Relaxed structures: Fe3PdN

Biaxial strain was applied to Fe3PdN in the (001) plane. Positive strain is tensile. Indices refer to the conventional cell of the ordered crystal (Pm-3m). The atoms and the rest of the lattice relaxed, so that the only stress is the imposed one.

Fe3PdN (Pm-3m), -2.4% biaxial strain in the (001) plane, spin-polarized, relaxed in PBE (VASP):
{"group": "P4/mmm", "cell": {"a": 3.766, "c": 3.937}, "sites": [["Fe", "1c", 0.5, 0.5, 0], ["Fe", "2e", 0, 0.5, 0.5], ["N", "1d", 0.5, 0.5, 0.5], ["Pd", "1a", 0, 0, 0]]}

Fe3PdN (Pm-3m), -1.2% biaxial strain in the (001) plane, spin-polarized, relaxed in PBE (VASP):
{"group": "P4/mmm", "cell": {"a": 3.812, "c": 3.896}, "sites": [["Fe", "1c", 0.5, 0.5, 0], ["Fe", "2e", 0, 0.5, 0.5], ["N", "1d", 0.5, 0.5, 0.5], ["Pd", "1a", 0, 0, 0]]}

Fe3PdN (Pm-3m), +1.2% biaxial strain in the (001) plane, spin-polarized, relaxed in PBE (VASP):
{"group": "P4/mmm", "cell": {"a": 3.905, "c": 3.822}, "sites": [["Fe", "1c", 0.5, 0.5, 0], ["Fe", "2e", 0, 0.5, 0.5], ["N", "1d", 0.5, 0.5, 0.5], ["Pd", "1a", 0, 0, 0]]}

Fe3PdN (Pm-3m), +2.4% biaxial strain in the (001) plane, spin-polarized, relaxed in PBE (VASP):
{"group": "P4/mmm", "cell": {"a": 3.951, "c": 3.787}, "sites": [["Fe", "1c", 0.5, 0.5, 0], ["Fe", "2e", 0, 0.5, 0.5], ["N", "1d", 0.5, 0.5, 0.5], ["Pd", "1a", 0, 0, 0]]}

Fe3PdN (Pm-3m), +2.4% biaxial strain in the (001) plane, other dimensions held, spin-polarized, relaxed in PBE (VASP):
{"group": "P4/mmm", "cell": {"a": 3.951, "c": 3.858}, "sites": [["Fe", "1c", 0.5, 0.5, 0], ["Fe", "2e", 0, 0.5, 0.5], ["N", "1d", 0.5, 0.5, 0.5], ["Pd", "1a", 0, 0, 0]]}
